Trigonal Pd2Se3S from first principles

Pd2Se3S was derived from PdSe2 (C2/c) by relaxing it anew from a structure of space group C2/c, then replacing 25% of the Se by S in an ordered pattern.

The geometry is from r2SCAN+D3(BJ) (our DFT code, 500 eV cutoff) under symmetry constraints. Single-point runs followed with the hybrid HSE03 (our DFT code). Values from the hybrid HSE06+D3(BJ) (our DFT code) and rVV10 (our DFT code) follow a separate relaxation.

Computing times, on virtual CPUs of a shared AMD EPYC server
Method | k-points | One run
r2SCAN+D3(BJ) (our DFT code) | 6×5×5 | 91 s on 1 CPU
r2SCAN+D3(BJ) (VASP) | 6×5×5 | not given
rVV10 (our DFT code) | 6×5×5 | 72 s on 1 CPU
HSE03 (our DFT code) | 6×5×5 | 2.3 min on 8 CPUs
HSE06+D3(BJ) (our DFT code) | 6×5×5 | 1.7 min on 8 CPUs
One run is the wall time to compute the 12-atom cell from scratch, at fixed geometry with those k-points, plus any analysis of its bands, orbitals and charges, which differs between methods.

The formation energy's elemental references include the S8 molecule. HSE06+D3(BJ) (our DFT code): In tests on layered crystals, this functional made a layer's own lattice about 1% too small, and put the layers about 3% too close. HSE06+D3(BJ) tends to make a metal's bands too wide and its moments too large, so a GGA is often nearer to measurement. HSE03 tends to make a metal's bands too wide and its moments too large, so a GGA is often nearer to measurement. HSE03 is the screened hybrid HSE with about the range that was first printed for it, which is shorter than HSE06's. The density of states is a broadened average over interpolated bands, and can be 20% or more from the value at the Fermi level itself.

The crystal is trigonal, P-3m1 (No. 164), with a = 7.395 Å, c = 4.866 Å. Its sites are Se 6i (0.3300, 0.1650, 0.225); S 2d (1/3, 2/3, 0.275); Pd 1b (0, 0, 1/2), 3f (0, 1/2, 1/2).

Method | Formation energy (eV/atom) | Volume per atom (Å³) | Density of states within 0.4 eV of E_F (states/eV per atom)
r2SCAN+D3(BJ) | −0.319 | 19.20 | 0.36
HSE06+D3(BJ) | −0.334 | 18.03 | 0.27
rVV10 | −0.273 | 20.43 | 0.42
HSE03 | n/a | n/a | 0.29

It has no band gap in r2SCAN+D3(BJ), and the states at the Fermi level are mainly Se p and Pd d. It has none in HSE03 or HSE06+D3(BJ) either.